Relaxed structures: PtSe2

A uniaxial stress strained a sheet of PtSe2 in its plane, at right angles to a shortest lattice vector. Positive strain is tensile. The atoms and the rest of the lattice relaxed, so that the only stress is the imposed one.

A sheet of PtSe2, +1% uniaxial strain in its plane, at right angles to a shortest lattice vector, relaxed in PBEsol (VASP):
3
Lattice="3.2358 -1.8452 0 0 3.6904 0 0 0 15.5595" pbc="T T F"
Se 2.149 0 6.491
Pt 0 0 7.78
Se 1.087 1.845 9.069

A sheet of PtSe2, +2% uniaxial strain in its plane, at right angles to a shortest lattice vector, relaxed in PBEsol (VASP):
3
Lattice="3.2679 -1.8402 0 0 3.6803 0 0 0 15.5595" pbc="T T F"
Se 2.162 0 6.498
Pt 0 0 7.78
Se 1.106 1.84 9.061

A sheet of PtSe2, +4% uniaxial strain in its plane, at right angles to a shortest lattice vector, relaxed in PBEsol (VASP):
3
Lattice="3.332 -1.8303 0 0 3.6605 0 0 0 15.5595" pbc="T T F"
Se 2.189 0 6.513
Pt 0 0 7.78
Se 1.143 1.83 9.047

A sheet of PtSe2, +4% uniaxial strain in its plane, at right angles to a shortest lattice vector, other dimensions held, relaxed in PBEsol (VASP):
3
Lattice="3.332 -1.8497 0 0 3.6994 0 0 0 15.5595" pbc="T T F"
Se 2.197 0 6.524
Pt 0 0 7.78
Se 1.135 1.85 9.035
